Relaxed structures: C6H4S4

Hydrostatic pressure was applied to C6H4S4. The atoms and the lattice relaxed at each pressure.

C6H4S4 (P21/c), relaxed in HSE06+D3(BJ):
{"group": "P2_1/c", "cell": {"a": 13.59, "b": 3.901, "c": 17.874, "beta": 127.37}, "sites": [["C", "4e", 0.001, 0.0754, 0.0343], ["C", "4e", 0.0565, 0.6442, 0.8672], ["C", "4e", 0.0664, 0.1679, 0.6906], ["C", "4e", 0.4311, 0.6679, 0.3086], ["C", "4e", 0.446, 0.1442, 0.1343], ["C", "4e", 0.4984, 0.5756, 0.9655], ["H", "4e", 0.1116, 0.5342, 0.8484], ["H", "4e", 0.1251, 0.0772, 0.7625], ["H", "4e", 0.3717, 0.5774, 0.2367], ["H", "4e", 0.3916, 0.0344, 0.1537], ["S", "4e", 0.1333, 0.7094, 0.4815], ["S", "4e", 0.1385, 0.1543, 0.1464], ["S", "4e", 0.3602, 0.6548, 0.8538], ["S", "4e", 0.368, 0.2095, 0.5199]]}

C6H4S4 (P21/c), at 1.5 GPa, relaxed in r2SCAN+D3(BJ):
{"group": "P2_1/c", "cell": {"a": 13.309, "b": 3.739, "c": 17.544, "beta": 127.28}, "sites": [["C", "4e", 0.0009, 0.0802, 0.0349], ["C", "4e", 0.0588, 0.629, 0.8653], ["C", "4e", 0.0671, 0.1541, 0.6939], ["C", "4e", 0.4319, 0.6541, 0.3058], ["C", "4e", 0.4422, 0.1292, 0.1353], ["C", "4e", 0.4989, 0.5802, 0.965], ["H", "4e", 0.1152, 0.5153, 0.8462], ["H", "4e", 0.1265, 0.0591, 0.767], ["H", "4e", 0.3722, 0.5593, 0.2327], ["H", "4e", 0.3861, 0.0156, 0.1547], ["S", "4e", 0.1366, 0.7219, 0.482], ["S", "4e", 0.1411, 0.1633, 0.1488], ["S", "4e", 0.3583, 0.6635, 0.8513], ["S", "4e", 0.3639, 0.2219, 0.5186]]}

C6H4S4 (P21/c), at 1.5 GPa, relaxed in rVV10:
{"group": "P2_1/c", "cell": {"a": 13.288, "b": 3.774, "c": 17.519, "beta": 126.87}, "sites": [["C", "4e", 0.0009, 0.0814, 0.0349], ["C", "4e", 0.0592, 0.6227, 0.8645], ["C", "4e", 0.0669, 0.1487, 0.6946], ["C", "4e", 0.4321, 0.6488, 0.3051], ["C", "4e", 0.4418, 0.1228, 0.1361], ["C", "4e", 0.4989, 0.5814, 0.965], ["H", "4e", 0.1159, 0.5072, 0.8452], ["H", "4e", 0.1265, 0.0529, 0.7677], ["H", "4e", 0.3722, 0.5531, 0.2319], ["H", "4e", 0.3854, 0.0075, 0.1557], ["S", "4e", 0.1376, 0.7274, 0.4819], ["S", "4e", 0.142, 0.1647, 0.1493], ["S", "4e", 0.3575, 0.665, 0.8508], ["S", "4e", 0.3629, 0.2273, 0.5186]]}

C6H4S4 (P21/c), at 1.5 GPa, relaxed in HSE06+D3(BJ):
{"group": "P2_1/c", "cell": {"a": 13.228, "b": 3.73, "c": 17.476, "beta": 127.25}, "sites": [["C", "4e", 0.0009, 0.0808, 0.0347], ["C", "4e", 0.0589, 0.6278, 0.8654], ["C", "4e", 0.0671, 0.1534, 0.6939], ["C", "4e", 0.4319, 0.6534, 0.3058], ["C", "4e", 0.4421, 0.1279, 0.1352], ["C", "4e", 0.4989, 0.5808, 0.9652], ["H", "4e", 0.1156, 0.5143, 0.8461], ["H", "4e", 0.1267, 0.0595, 0.7672], ["H", "4e", 0.3719, 0.5596, 0.2324], ["H", "4e", 0.3857, 0.0145, 0.1548], ["S", "4e", 0.1368, 0.7245, 0.4823], ["S", "4e", 0.1414, 0.1639, 0.1487], ["S", "4e", 0.358, 0.6642, 0.8514], ["S", "4e", 0.3637, 0.2244, 0.5183]]}

C6H4S4 (P21/c), at 3 GPa, relaxed in r2SCAN+D3(BJ):
{"group": "P2_1/c", "cell": {"a": 13.093, "b": 3.645, "c": 17.292, "beta": 127.15}, "sites": [["C", "4e", 0.0007, 0.0834, 0.0351], ["C", "4e", 0.0607, 0.6179, 0.8647], ["C", "4e", 0.0669, 0.1437, 0.6955], ["C", "4e", 0.4322, 0.6438, 0.3042], ["C", "4e", 0.4401, 0.1181, 0.1358], ["C", "4e", 0.4991, 0.5835, 0.9648], ["H", "4e", 0.1182, 0.5015, 0.8454], ["H", "4e", 0.1267, 0.0458, 0.7694], ["H", "4e", 0.3722, 0.546, 0.2303], ["H", "4e", 0.3829, 0.0018, 0.1554], ["S", "4e", 0.1389, 0.7311, 0.4828], ["S", "4e", 0.1426, 0.1696, 0.1501], ["S", "4e", 0.357, 0.6699, 0.85], ["S", "4e", 0.3616, 0.2311, 0.5177]]}

C6H4S4 (P21/c), at 3 GPa, relaxed in rVV10:
{"group": "P2_1/c", "cell": {"a": 13.096, "b": 3.68, "c": 17.293, "beta": 126.78}, "sites": [["C", "4e", 0.0007, 0.0845, 0.0351], ["C", "4e", 0.061, 0.6124, 0.864], ["C", "4e", 0.0667, 0.139, 0.696], ["C", "4e", 0.4325, 0.639, 0.3038], ["C", "4e", 0.4398, 0.1125, 0.1365], ["C", "4e", 0.4991, 0.5845, 0.9648], ["H", "4e", 0.1187, 0.0054, 0.3445], ["H", "4e", 0.1266, 0.0405, 0.7699], ["H", "4e", 0.3723, 0.5406, 0.2298], ["H", "4e", 0.3824, 0.5051, 0.6562], ["S", "4e", 0.1396, 0.736, 0.4827], ["S", "4e", 0.1432, 0.171, 0.1504], ["S", "4e", 0.3563, 0.6713, 0.8497], ["S", "4e", 0.3608, 0.236, 0.5178]]}

C6H4S4 (P21/c), at 3 GPa, relaxed in HSE06+D3(BJ):
{"group": "P2_1/c", "cell": {"a": 13.01, "b": 3.63, "c": 17.223, "beta": 127.12}, "sites": [["C", "4e", 0.0007, 0.0841, 0.035], ["C", "4e", 0.0611, 0.6159, 0.8648], ["C", "4e", 0.0667, 0.1423, 0.6954], ["C", "4e", 0.4324, 0.6423, 0.3043], ["C", "4e", 0.4398, 0.116, 0.1357], ["C", "4e", 0.4991, 0.5841, 0.9649], ["H", "4e", 0.1189, 0.0007, 0.3455], ["H", "4e", 0.1267, 0.0452, 0.7696], ["H", "4e", 0.3721, 0.5454, 0.2301], ["H", "4e", 0.3823, 0.5004, 0.6553], ["S", "4e", 0.1393, 0.7341, 0.4831], ["S", "4e", 0.1428, 0.1705, 0.15], ["S", "4e", 0.3568, 0.6708, 0.8501], ["S", "4e", 0.3612, 0.234, 0.5174]]}

C6H4S4 (P21/c), at 4.5 GPa, relaxed in r2SCAN+D3(BJ):
{"group": "P2_1/c", "cell": {"a": 12.932, "b": 3.574, "c": 17.097, "beta": 127.03}, "sites": [["C", "4e", 0.0005, 0.0862, 0.0352], ["C", "4e", 0.0624, 0.6085, 0.8644], ["C", "4e", 0.0664, 0.1349, 0.6965], ["C", "4e", 0.4323, 0.635, 0.303], ["C", "4e", 0.4389, 0.1087, 0.1364], ["C", "4e", 0.4992, 0.5862, 0.9646], ["H", "4e", 0.1208, 0.0103, 0.3451], ["H", "4e", 0.1264, 0.0344, 0.771], ["H", "4e", 0.3719, 0.5348, 0.2285], ["H", "4e", 0.3809, 0.5097, 0.656], ["S", "4e", 0.1407, 0.7385, 0.4835], ["S", "4e", 0.1434, 0.175, 0.1509], ["S", "4e", 0.3559, 0.6756, 0.8492], ["S", "4e", 0.36, 0.2385, 0.5172]]}

C6H4S4 (P21/c), at 4.5 GPa, relaxed in rVV10:
{"group": "P2_1/c", "cell": {"a": 12.949, "b": 3.613, "c": 17.108, "beta": 126.67}, "sites": [["C", "4e", 0.0005, 0.087, 0.0352], ["C", "4e", 0.0627, 0.6034, 0.8639], ["C", "4e", 0.0661, 0.1301, 0.6968], ["C", "4e", 0.4326, 0.6301, 0.3028], ["C", "4e", 0.4386, 0.1035, 0.1369], ["C", "4e", 0.4992, 0.5871, 0.9647], ["H", "4e", 0.1212, 0.0171, 0.3445], ["H", "4e", 0.1261, 0.0287, 0.7713], ["H", "4e", 0.3722, 0.5289, 0.2283], ["H", "4e", 0.3804, 0.5166, 0.6567], ["S", "4e", 0.1413, 0.7429, 0.4835], ["S", "4e", 0.1439, 0.1762, 0.1512], ["S", "4e", 0.3554, 0.6768, 0.849], ["S", "4e", 0.3593, 0.2428, 0.5172]]}

C6H4S4 (P21/c), at 4.5 GPa, relaxed in HSE06+D3(BJ):
{"group": "P2_1/c", "cell": {"a": 12.856, "b": 3.556, "c": 17.041, "beta": 127.06}, "sites": [["C", "4e", 0.0004, 0.0866, 0.0351], ["C", "4e", 0.0629, 0.6074, 0.8646], ["C", "4e", 0.0662, 0.1343, 0.6964], ["C", "4e", 0.4325, 0.6343, 0.3032], ["C", "4e", 0.4384, 0.1076, 0.1362], ["C", "4e", 0.4992, 0.5867, 0.9648], ["H", "4e", 0.1217, 0.0108, 0.3453], ["H", "4e", 0.1262, 0.0349, 0.7712], ["H", "4e", 0.372, 0.5351, 0.2283], ["H", "4e", 0.38, 0.5104, 0.6559], ["S", "4e", 0.1412, 0.7412, 0.484], ["S", "4e", 0.1436, 0.1756, 0.1509], ["S", "4e", 0.3557, 0.6761, 0.8492], ["S", "4e", 0.3595, 0.2412, 0.5167]]}

C6H4S4 (P21/c), at 6 GPa, relaxed in HSE06+D3(BJ):
{"group": "P2_1/c", "cell": {"a": 12.729, "b": 3.498, "c": 16.878, "beta": 126.94}, "sites": [["C", "4e", 0.0003, 0.089, 0.0352], ["C", "4e", 0.0642, 0.5988, 0.8644], ["C", "4e", 0.0659, 0.1254, 0.6972], ["C", "4e", 0.4331, 0.6254, 0.3025], ["C", "4e", 0.4368, 0.099, 0.1362], ["C", "4e", 0.4994, 0.5891, 0.9647], ["H", "4e", 0.1236, 0.0216, 0.345], ["H", "4e", 0.126, 0.0231, 0.7724], ["H", "4e", 0.3726, 0.5233, 0.2272], ["H", "4e", 0.3776, 0.5212, 0.6559], ["S", "4e", 0.1426, 0.7472, 0.4845], ["S", "4e", 0.1443, 0.1812, 0.1515], ["S", "4e", 0.3551, 0.6817, 0.8486], ["S", "4e", 0.3579, 0.2472, 0.516]]}
